Relaxed structures: Y4Co4InGa

In Y4Co4InGa, the spins of the Co atoms were started parallel, alternating in sign from one plane of Co to the next, or absent. Indices refer to the conventional cell of the ordered crystal (C2). The atoms, the lattice and the sizes of the moments relaxed in each state.

Y4Co4InGa (C2), spins ferromagnetic, relaxed in r2SCAN (our DFT code):
{"group": "C2", "cell": {"a": 9.492, "b": 5.426, "c": 7.72, "beta": 104.76}, "sites": [["Co", "4c", 0.1433, 0.3429, 0.2632], ["Co", "4c", 0.1523, 0.6481, 0.7475], ["Ga", "2b", 0, 0.3672, 0.5], ["In", "2a", 0, 0.6464, 0], ["Y", "4c", 0.1465, 0.1534, 0.8908], ["Y", "4c", 0.1469, 0.8487, 0.4008]]}

Y4Co4InGa (C2), spins ferromagnetic, relaxed in PBEsol (GPAW):
{"group": "C2", "cell": {"a": 9.392, "b": 5.333, "c": 7.607, "beta": 104.78}, "sites": [["Co", "4c", 0.143, 0.3435, 0.2628], ["Co", "4c", 0.1507, 0.6468, 0.7498], ["Ga", "2b", 0, 0.3686, 0.5], ["In", "2a", 0, 0.6468, 0], ["Y", "4c", 0.1455, 0.154, 0.8905], ["Y", "4c", 0.1459, 0.8481, 0.4007]]}

Y4Co4InGa (C2), spins ferromagnetic, relaxed in LDA (our DFT code) (doubtful):
{"group": "C2", "cell": {"a": 9.283, "b": 5.265, "c": 7.51, "beta": 104.79}, "sites": [["Co", "4c", 0.1424, 0.3436, 0.2635], ["Co", "4c", 0.1511, 0.6452, 0.7489], ["Ga", "2b", 0, 0.3694, 0.5], ["In", "2a", 0, 0.6474, 0], ["Y", "4c", 0.1451, 0.1548, 0.8899], ["Y", "4c", 0.1456, 0.8479, 0.4011]]}

Y4Co4InGa (C2), spins ferromagnetic, relaxed in HISS (our DFT code) (doubtful):
{"group": "C2", "cell": {"a": 10.083, "b": 5.43, "c": 8.054, "beta": 104.73}, "sites": [["Co", "4c", 0.1314, 0.3456, 0.2678], ["Co", "4c", 0.1475, 0.647, 0.7479], ["Ga", "2b", 0, 0.3375, 0.5], ["In", "2a", 0, 0.6663, 0], ["Y", "4c", 0.1468, 0.8452, 0.3995], ["Y", "4c", 0.1503, 0.1603, 0.8977]]}

Y4Co4InGa (C2), spins ferromagnetic, relaxed in HSE06 (our DFT code) (doubtful):
{"group": "C2", "cell": {"a": 9.938, "b": 5.429, "c": 8.031, "beta": 105.01}, "sites": [["Co", "4c", 0.1324, 0.3431, 0.2709], ["Co", "4c", 0.1536, 0.6481, 0.7473], ["Ga", "2b", 0, 0.3382, 0.5], ["In", "2a", 0, 0.6623, 0], ["Y", "4c", 0.1491, 0.8468, 0.3967], ["Y", "4c", 0.15, 0.1618, 0.8993]]}

Y4Co4InGa (C2), no spin, relaxed in r2SCAN (our DFT code):
{"group": "C2", "cell": {"a": 9.467, "b": 5.391, "c": 7.684, "beta": 104.65}, "sites": [["Co", "4c", 0.1448, 0.341, 0.2628], ["Co", "4c", 0.1531, 0.6488, 0.7484], ["Ga", "2b", 0, 0.3725, 0.5], ["In", "2a", 0, 0.6443, 0], ["Y", "4c", 0.1449, 0.1548, 0.8894], ["Y", "4c", 0.1457, 0.8469, 0.4005]]}

Y4Co4InGa (C2), no spin, relaxed in PBEsol (GPAW):
{"group": "C2", "cell": {"a": 9.4, "b": 5.327, "c": 7.599, "beta": 104.73}, "sites": [["Co", "4c", 0.1429, 0.3437, 0.2626], ["Co", "4c", 0.1508, 0.6462, 0.7494], ["Ga", "2b", 0, 0.3693, 0.5], ["In", "2a", 0, 0.6465, 0], ["Y", "4c", 0.1455, 0.154, 0.8905], ["Y", "4c", 0.1458, 0.8481, 0.4007]]}

Y4Co4InGa (C2), no spin, relaxed in LDA (our DFT code):
{"group": "C2", "cell": {"a": 9.283, "b": 5.265, "c": 7.51, "beta": 104.79}, "sites": [["Co", "4c", 0.1424, 0.3436, 0.2635], ["Co", "4c", 0.1511, 0.6452, 0.7489], ["Ga", "2b", 0, 0.3694, 0.5], ["In", "2a", 0, 0.6473, 0], ["Y", "4c", 0.1451, 0.1548, 0.8899], ["Y", "4c", 0.1456, 0.848, 0.4011]]}

Y4Co4InGa (C2), no spin, relaxed in HISS (our DFT code):
{"group": "C2", "cell": {"a": 9.409, "b": 5.299, "c": 7.887, "beta": 105.64}, "sites": [["Co", "4c", 0.1469, 0.3369, 0.2614], ["Co", "4c", 0.1552, 0.6537, 0.7511], ["Ga", "2b", 0, 0.3549, 0.5], ["In", "2a", 0, 0.6605, 0], ["Y", "4c", 0.1431, 0.1691, 0.8851], ["Y", "4c", 0.1443, 0.8326, 0.4005]]}

Y4Co4InGa (C2), no spin, relaxed in HSE06 (our DFT code):
{"group": "C2", "cell": {"a": 9.432, "b": 5.334, "c": 7.823, "beta": 105.34}, "sites": [["Co", "4c", 0.1469, 0.3373, 0.2624], ["Co", "4c", 0.155, 0.6531, 0.751], ["Ga", "2b", 0, 0.3629, 0.5], ["In", "2a", 0, 0.6533, 0], ["Y", "4c", 0.1432, 0.1638, 0.8861], ["Y", "4c", 0.1445, 0.8377, 0.4001]]}
